Relaxed structures: Pt9Zn2Sn

In Pt9Zn2Sn, one Pt atom in 18 (site 1 of 4) was replaced by Ni, Cu or Au. All runs used one cell of 24 atoms, in which the atoms and the lattice relaxed.

Pt9Zn2Sn (P4/mmm), relaxed in r2SCAN:
{"group": "P4/mmm", "cell": {"a": 3.944, "c": 11.795}, "sites": [["Pt", "1a", 0, 0, 0], ["Pt", "2e", 0, 0.5, 0.5], ["Pt", "2g", 0, 0, 0.3375], ["Pt", "4i", 0, 0.5, 0.1754], ["Sn", "1c", 0.5, 0.5, 0], ["Zn", "2h", 0.5, 0.5, 0.3393]]}

Pt9Zn2Sn (P4/mmm), relaxed in PBEsol:
{"group": "P4/mmm", "cell": {"a": 3.923, "c": 11.736}, "sites": [["Pt", "1a", 0, 0, 0], ["Pt", "2e", 0, 0.5, 0.5], ["Pt", "2g", 0, 0, 0.3373], ["Pt", "4i", 0, 0.5, 0.1754], ["Sn", "1c", 0.5, 0.5, 0], ["Zn", "2h", 0.5, 0.5, 0.3394]]}

Pt9Zn2Sn (P4/mmm), relaxed in r2SCAN+rVV10:
{"group": "P4/mmm", "cell": {"a": 3.928, "c": 11.747}, "sites": [["Pt", "1a", 0, 0, 0], ["Pt", "2e", 0, 0.5, 0.5], ["Pt", "2g", 0, 0, 0.3374], ["Pt", "4i", 0, 0.5, 0.1753], ["Sn", "1c", 0.5, 0.5, 0], ["Zn", "2h", 0.5, 0.5, 0.3393]]}

Ni substituting for Pt (site 1 of 4) in Pt9Zn2Sn (P4/mmm), 1 in 18, relaxed in r2SCAN:
{"group": "I4/mmm", "cell": {"a": 5.566, "c": 23.396}, "sites": [["Ni", "2a", 0, 0, 0], ["Pt", "2b", 0, 0, 0.5], ["Pt", "4e", 0, 0, 0.1679], ["Pt", "4e", 0, 0, 0.3322], ["Pt", "8f", 0.25, 0.25, 0.25], ["Pt", "16m", 0.2476, 0.2476, 0.0854], ["Sn", "4c", 0, 0.5, 0], ["Zn", "8g", 0, 0.5, 0.1689]]}

Ni substituting for Pt (site 1 of 4) in Pt9Zn2Sn (P4/mmm), 1 in 18, relaxed in PBEsol:
{"group": "I4/mmm", "cell": {"a": 5.534, "c": 23.309}, "sites": [["Ni", "2a", 0, 0, 0], ["Pt", "2b", 0, 0, 0.5], ["Pt", "4e", 0, 0, 0.1679], ["Pt", "4e", 0, 0, 0.3322], ["Pt", "8f", 0.25, 0.25, 0.25], ["Pt", "16m", 0.2478, 0.2478, 0.0856], ["Sn", "4c", 0, 0.5, 0], ["Zn", "8g", 0, 0.5, 0.1689]]}

Ni substituting for Pt (site 1 of 4) in Pt9Zn2Sn (P4/mmm), 1 in 18, relaxed in r2SCAN+rVV10:
{"group": "I4/mmm", "cell": {"a": 5.544, "c": 23.31}, "sites": [["Ni", "2a", 0, 0, 0], ["Pt", "2b", 0, 0, 0.5], ["Pt", "4e", 0, 0, 0.1679], ["Pt", "4e", 0, 0, 0.3322], ["Pt", "8f", 0.25, 0.25, 0.25], ["Pt", "16m", 0.2476, 0.2476, 0.0854], ["Sn", "4c", 0, 0.5, 0], ["Zn", "8g", 0, 0.5, 0.1689]]}

Cu substituting for Pt (site 1 of 4) in Pt9Zn2Sn (P4/mmm), 1 in 18, relaxed in r2SCAN:
{"group": "I4/mmm", "cell": {"a": 5.586, "c": 23.325}, "sites": [["Cu", "2a", 0, 0, 0], ["Pt", "2b", 0, 0, 0.5], ["Pt", "4e", 0, 0, 0.168], ["Pt", "4e", 0, 0, 0.3319], ["Pt", "8f", 0.25, 0.25, 0.25], ["Pt", "16m", 0.2477, 0.2477, 0.0856], ["Sn", "4c", 0, 0.5, 0], ["Zn", "8g", 0, 0.5, 0.1692]]}

Cu substituting for Pt (site 1 of 4) in Pt9Zn2Sn (P4/mmm), 1 in 18, relaxed in PBEsol:
{"group": "I4/mmm", "cell": {"a": 5.552, "c": 23.252}, "sites": [["Cu", "2a", 0, 0, 0], ["Pt", "2b", 0, 0, 0.5], ["Pt", "4e", 0, 0, 0.168], ["Pt", "4e", 0, 0, 0.3319], ["Pt", "8f", 0.25, 0.25, 0.25], ["Pt", "16m", 0.2479, 0.2479, 0.0858], ["Sn", "4c", 0, 0.5, 0], ["Zn", "8g", 0, 0.5, 0.1692]]}

Cu substituting for Pt (site 1 of 4) in Pt9Zn2Sn (P4/mmm), 1 in 18, relaxed in r2SCAN+rVV10:
{"group": "I4/mmm", "cell": {"a": 5.563, "c": 23.241}, "sites": [["Cu", "2a", 0, 0, 0], ["Pt", "2b", 0, 0, 0.5], ["Pt", "4e", 0, 0, 0.168], ["Pt", "4e", 0, 0, 0.3319], ["Pt", "8f", 0.25, 0.25, 0.25], ["Pt", "16m", 0.2477, 0.2477, 0.0856], ["Sn", "4c", 0, 0.5, 0], ["Zn", "8g", 0, 0.5, 0.1692]]}

Au substituting for Pt (site 1 of 4) in Pt9Zn2Sn (P4/mmm), 1 in 18, relaxed in r2SCAN:
{"group": "I4/mmm", "cell": {"a": 5.603, "c": 23.528}, "sites": [["Au", "2a", 0, 0, 0], ["Pt", "2b", 0, 0, 0.5], ["Pt", "4e", 0, 0, 0.1689], ["Pt", "4e", 0, 0, 0.3306], ["Pt", "8f", 0.25, 0.25, 0.25], ["Pt", "16m", 0.2495, 0.2495, 0.4117], ["Sn", "4c", 0, 0.5, 0], ["Zn", "8g", 0, 0.5, 0.1701]]}

Au substituting for Pt (site 1 of 4) in Pt9Zn2Sn (P4/mmm), 1 in 18, relaxed in PBEsol:
{"group": "I4/mmm", "cell": {"a": 5.572, "c": 23.425}, "sites": [["Au", "2a", 0, 0, 0], ["Pt", "2b", 0, 0, 0.5], ["Pt", "4e", 0, 0, 0.1688], ["Pt", "4e", 0, 0, 0.3307], ["Pt", "8f", 0.25, 0.25, 0.25], ["Pt", "16m", 0.2495, 0.2495, 0.4117], ["Sn", "4c", 0, 0.5, 0], ["Zn", "8g", 0, 0.5, 0.1701]]}

Au substituting for Pt (site 1 of 4) in Pt9Zn2Sn (P4/mmm), 1 in 18, relaxed in r2SCAN+rVV10:
{"group": "I4/mmm", "cell": {"a": 5.581, "c": 23.433}, "sites": [["Au", "2a", 0, 0, 0], ["Pt", "2b", 0, 0, 0.5], ["Pt", "4e", 0, 0, 0.1689], ["Pt", "4e", 0, 0, 0.3306], ["Pt", "8f", 0.25, 0.25, 0.25], ["Pt", "16m", 0.2495, 0.2495, 0.4118], ["Sn", "4c", 0, 0.5, 0], ["Zn", "8g", 0, 0.5, 0.1701]]}
